Relaxed structures: Ir2Cu3Al5

In Ir2Cu3Al5, one Cu atom in 12 (10-fold site) was replaced by Zn, Pd or Ag. All runs used one cell of 40 atoms, in which the atoms and the lattice relaxed.

Ir2Cu3Al5 (C2/m), relaxed in HSE06:
{"group": "C2/m", "cell": {"a": 11.95, "b": 4.117, "c": 7.038, "beta": 123.73}, "sites": [["Al", "2d", 0, 0.5, 0.5], ["Al", "4i", 0.1259, 0.5, 0.2593], ["Al", "4i", 0.155, 0, 0.8477], ["Cu", "2a", 0, 0, 0], ["Cu", "4i", 0.2494, 0.5, 0.7355], ["Ir", "4i", 0.1031, 0, 0.4462]]}

Zn substituting for Cu (10-fold site) in Ir2Cu3Al5 (C2/m), 1 in 12, relaxed in r2SCAN:
{"group": "C2/m", "cell": {"a": 14.069, "b": 8.245, "c": 11.991, "beta": 124.19}, "sites": [["Al", "4e", 0.25, 0.25, 0], ["Al", "4i", 0.0754, 0, 0.8376], ["Al", "4i", 0.0766, 0.5, 0.8443], ["Al", "4i", 0.1275, 0, 0.6241], ["Al", "4i", 0.1287, 0.5, 0.6259], ["Al", "4i", 0.2499, 0.5, 0.4999], ["Al", "8j", 0.0752, 0.251, 0.3434], ["Al", "8j", 0.1333, 0.254, 0.1311], ["Cu", "2b", 0, 0.5, 0], ["Cu", "4h", 0, 0.2506, 0.5], ["Cu", "4i", 0.1307, 0, 0.2507], ["Cu", "4i", 0.1309, 0.5, 0.2509], ["Cu", "8j", 0.1318, 0.2513, 0.75], ["Ir", "4i", 0.2195, 0, 0.1005], ["Ir", "4i", 0.2229, 0.5, 0.103], ["Ir", "8j", 0.2221, 0.2502, 0.6023], ["Zn", "2a", 0, 0, 0]]}

Zn substituting for Cu (10-fold site) in Ir2Cu3Al5 (C2/m), 1 in 12, relaxed in PBEsol:
{"group": "C2/m", "cell": {"a": 14.006, "b": 8.234, "c": 11.926, "beta": 123.98}, "sites": [["Al", "4e", 0.25, 0.25, 0], ["Al", "4i", 0.0748, 0, 0.8379], ["Al", "4i", 0.076, 0.5, 0.8449], ["Al", "4i", 0.1253, 0, 0.6224], ["Al", "4i", 0.1265, 0.5, 0.6243], ["Al", "4i", 0.2499, 0, 0.5], ["Al", "8j", 0.0745, 0.2512, 0.344], ["Al", "8j", 0.1302, 0.254, 0.1287], ["Cu", "2b", 0, 0.5, 0], ["Cu", "4h", 0, 0.2505, 0.5], ["Cu", "4i", 0.1314, 0, 0.251], ["Cu", "4i", 0.1318, 0.5, 0.2515], ["Cu", "8j", 0.1327, 0.2513, 0.7505], ["Ir", "4i", 0.2204, 0, 0.102], ["Ir", "4i", 0.2238, 0.5, 0.1047], ["Ir", "8j", 0.223, 0.2503, 0.604], ["Zn", "2a", 0, 0, 0]]}

Zn substituting for Cu (10-fold site) in Ir2Cu3Al5 (C2/m), 1 in 12, relaxed in HSE06:
{"group": "C2/m", "cell": {"a": 14.101, "b": 8.269, "c": 12.058, "beta": 124.11}, "sites": [["Al", "4e", 0.25, 0.25, 0], ["Al", "4i", 0.0756, 0, 0.8374], ["Al", "4i", 0.0773, 0.5, 0.8452], ["Al", "4i", 0.1313, 0, 0.6259], ["Al", "4i", 0.1337, 0.5, 0.6292], ["Al", "4i", 0.25, 0.5, 0.5], ["Al", "8j", 0.0756, 0.2511, 0.3439], ["Al", "8j", 0.1383, 0.2541, 0.1346], ["Cu", "2b", 0, 0.5, 0], ["Cu", "4h", 0, 0.2509, 0.5], ["Cu", "4i", 0.1322, 0, 0.2509], ["Cu", "4i", 0.1324, 0.5, 0.251], ["Cu", "8j", 0.1333, 0.2515, 0.7501], ["Ir", "4i", 0.2189, 0, 0.098], ["Ir", "4i", 0.2232, 0.5, 0.1014], ["Ir", "8j", 0.2222, 0.2502, 0.6004], ["Zn", "2a", 0, 0, 0]]}

Pd substituting for Cu (10-fold site) in Ir2Cu3Al5 (C2/m), 1 in 12, relaxed in r2SCAN:
{"group": "C2/m", "cell": {"a": 14.078, "b": 8.201, "c": 11.884, "beta": 123.33}, "sites": [["Al", "4e", 0.25, 0.25, 0], ["Al", "4i", 0.0736, 0.5, 0.8449], ["Al", "4i", 0.0763, 0, 0.8467], ["Al", "4i", 0.1229, 0.5, 0.6222], ["Al", "4i", 0.1262, 0, 0.6251], ["Al", "4i", 0.2492, 0.5, 0.4985], ["Al", "8j", 0.0775, 0.2494, 0.3465], ["Al", "8j", 0.1273, 0.2485, 0.1253], ["Cu", "2b", 0, 0.5, 0], ["Cu", "4h", 0, 0.249, 0.5], ["Cu", "4i", 0.1308, 0.5, 0.2505], ["Cu", "4i", 0.1349, 0, 0.2563], ["Cu", "8j", 0.1281, 0.2476, 0.7502], ["Ir", "4i", 0.2226, 0.5, 0.1051], ["Ir", "4i", 0.231, 0, 0.1124], ["Ir", "8j", 0.2222, 0.2499, 0.6056], ["Pd", "2a", 0, 0, 0]]}

Pd substituting for Cu (10-fold site) in Ir2Cu3Al5 (C2/m), 1 in 12, relaxed in PBEsol:
{"group": "C2/m", "cell": {"a": 14.015, "b": 8.19, "c": 11.832, "beta": 123.12}, "sites": [["Al", "4e", 0.25, 0.25, 0], ["Al", "4i", 0.0733, 0.5, 0.8454], ["Al", "4i", 0.0757, 0, 0.8468], ["Al", "4i", 0.1213, 0.5, 0.6213], ["Al", "4i", 0.1241, 0, 0.6235], ["Al", "4i", 0.249, 0.5, 0.4985], ["Al", "8j", 0.0769, 0.2494, 0.3471], ["Al", "8j", 0.1255, 0.2487, 0.1241], ["Cu", "2b", 0, 0.5, 0], ["Cu", "4h", 0, 0.2491, 0.5], ["Cu", "4i", 0.1315, 0.5, 0.251], ["Cu", "4i", 0.1355, 0, 0.2565], ["Cu", "8j", 0.129, 0.2475, 0.7506], ["Ir", "4i", 0.2233, 0.5, 0.1064], ["Ir", "4i", 0.2314, 0, 0.1134], ["Ir", "8j", 0.223, 0.2499, 0.6068], ["Pd", "2a", 0, 0, 0]]}

Pd substituting for Cu (10-fold site) in Ir2Cu3Al5 (C2/m), 1 in 12, relaxed in HSE06:
{"group": "C2/m", "cell": {"a": 14.083, "b": 8.222, "c": 11.922, "beta": 123.15}, "sites": [["Al", "4e", 0.25, 0.25, 0], ["Al", "4i", 0.0738, 0.5, 0.8451], ["Al", "4i", 0.0771, 0, 0.8489], ["Al", "4i", 0.1255, 0.5, 0.6236], ["Al", "4i", 0.1302, 0, 0.6278], ["Al", "4i", 0.2494, 0.5, 0.4987], ["Al", "8j", 0.0779, 0.2498, 0.3474], ["Al", "8j", 0.1293, 0.2477, 0.1258], ["Cu", "2b", 0, 0.5, 0], ["Cu", "4h", 0, 0.2484, 0.5], ["Cu", "4i", 0.1324, 0.5, 0.2505], ["Cu", "4i", 0.1362, 0, 0.256], ["Cu", "8j", 0.1297, 0.247, 0.7506], ["Ir", "4i", 0.2223, 0.5, 0.1029], ["Ir", "4i", 0.2314, 0, 0.1114], ["Ir", "8j", 0.2227, 0.2501, 0.6043], ["Pd", "2a", 0, 0, 0]]}

Ag substituting for Cu (10-fold site) in Ir2Cu3Al5 (C2/m), 1 in 12, relaxed in r2SCAN:
{"group": "C2/m", "cell": {"a": 14.112, "b": 8.23, "c": 11.975, "beta": 123.68}, "sites": [["Ag", "2a", 0, 0, 0], ["Al", "4e", 0.25, 0.25, 0], ["Al", "4i", 0.0738, 0.5, 0.8446], ["Al", "4i", 0.0762, 0, 0.8398], ["Al", "4i", 0.1254, 0.5, 0.6236], ["Al", "4i", 0.128, 0, 0.6253], ["Al", "4i", 0.2488, 0.5, 0.4982], ["Al", "8j", 0.0766, 0.2494, 0.3449], ["Al", "8j", 0.1358, 0.2516, 0.1332], ["Cu", "2b", 0, 0.5, 0], ["Cu", "4h", 0, 0.2494, 0.5], ["Cu", "4i", 0.1311, 0.5, 0.2508], ["Cu", "4i", 0.1347, 0, 0.2565], ["Cu", "8j", 0.1292, 0.2486, 0.7495], ["Ir", "4i", 0.2224, 0.5, 0.1034], ["Ir", "4i", 0.2294, 0, 0.109], ["Ir", "8j", 0.2214, 0.2501, 0.6028]]}

Ag substituting for Cu (10-fold site) in Ir2Cu3Al5 (C2/m), 1 in 12, relaxed in PBEsol:
{"group": "C2/m", "cell": {"a": 14.044, "b": 8.217, "c": 11.905, "beta": 123.44}, "sites": [["Ag", "2a", 0, 0, 0], ["Al", "4e", 0.25, 0.25, 0], ["Al", "4i", 0.0735, 0.5, 0.8452], ["Al", "4i", 0.0754, 0, 0.8402], ["Al", "4i", 0.1231, 0.5, 0.6221], ["Al", "4i", 0.1252, 0, 0.623], ["Al", "4i", 0.2487, 0.5, 0.4983], ["Al", "8j", 0.0761, 0.2495, 0.3457], ["Al", "8j", 0.1321, 0.2518, 0.1303], ["Cu", "2b", 0, 0.5, 0], ["Cu", "4h", 0, 0.2495, 0.5], ["Cu", "4i", 0.1318, 0.5, 0.2513], ["Cu", "4i", 0.1354, 0, 0.2567], ["Cu", "8j", 0.1302, 0.2485, 0.75], ["Ir", "4i", 0.2234, 0.5, 0.1052], ["Ir", "4i", 0.2299, 0, 0.1104], ["Ir", "8j", 0.2225, 0.2501, 0.6046]]}

Ag substituting for Cu (10-fold site) in Ir2Cu3Al5 (C2/m), 1 in 12, relaxed in HSE06:
{"group": "C2/m", "cell": {"a": 14.148, "b": 8.253, "c": 12.06, "beta": 123.63}, "sites": [["Ag", "2a", 0, 0, 0], ["Al", "4e", 0.25, 0.25, 0], ["Al", "4i", 0.074, 0.5, 0.8447], ["Al", "4i", 0.077, 0, 0.8412], ["Al", "4i", 0.1299, 0.5, 0.6263], ["Al", "4i", 0.1342, 0, 0.63], ["Al", "4i", 0.249, 0.5, 0.4984], ["Al", "8j", 0.0769, 0.2496, 0.345], ["Al", "8j", 0.1421, 0.251, 0.1379], ["Cu", "2b", 0, 0.5, 0], ["Cu", "4h", 0, 0.2488, 0.5], ["Cu", "4i", 0.1329, 0.5, 0.251], ["Cu", "4i", 0.1363, 0, 0.2562], ["Cu", "8j", 0.1306, 0.2485, 0.7496], ["Ir", "4i", 0.2218, 0.5, 0.1001], ["Ir", "4i", 0.2293, 0, 0.1066], ["Ir", "8j", 0.2213, 0.2502, 0.6]]}
